Hexagonal NiSbS2Te2 from first principles

NiSbS2Te2 was modelled from FeNbS2Te2 (P-6m2; itself made from WTe2 by substitution) by replacing Nb by Sb, then replacing Fe by Ni.

We optimised the atoms and lattice with plane-wave PBEsol in GPAW, keeping the symmetry. We then ran r2SCAN (VASP) on the result. For comparison we relaxed it with the machine-learned potential PET-OMat-S.

Computing times, on virtual CPUs of a shared server
Method | k-points | One run
PBEsol (GPAW) | 14×14×3 | 3.8 min on 2 CPUs
r2SCAN (VASP) | 14×14×3 | not given
PET-OMat-S | n/a | under 1 s on 1 CPU
One run is the wall time to compute the 6-atom cell from scratch, at fixed geometry with those k-points, plus any analysis of its bands, orbitals and charges, which differs between methods.

The cell's proportions changed by 31% as it relaxed. A machine-learned potential finds that this structure, once disturbed, distorts and gains at least 7 meV per atom. The density of states is a broadened average over interpolated bands, and can be 20% or more from the value at the Fermi level itself. The properties listed below are for a state with no moment on Ni. The formation energy's elemental references include the S8 molecule.

data_NiSbS2Te2
_symmetry_space_group_name_H-M 'P-6m2'
_symmetry_Int_Tables_number 187
_cell_length_a 3.576
_cell_length_b 3.576
_cell_length_c 12.141
_cell_angle_alpha 90
_cell_angle_beta 90
_cell_angle_gamma 120
loop_
_atom_site_label
_atom_site_fract_x
_atom_site_fract_y
_atom_site_fract_z
S1 0.6667 0.3333 0.412
Ni1 0 0 0.5
Sb1 0.6667 0.3333 0
Te1 0 0 0.1807

Property | PBEsol | PET-OMat-S | r2SCAN
Formation energy (eV/atom) | 0.013 | 0.067 | n/a
Volume per atom (Å³) | 22.41 | 25.39 | n/a
Density of states at E_F (states/eV per atom) | 0.53 | n/a | 0.47

It has no band gap in PBEsol, and the states at the Fermi level are mainly Te p and Ni d.

At 0 K, PET-OMat-S finds a vibration that is very soft or unstable.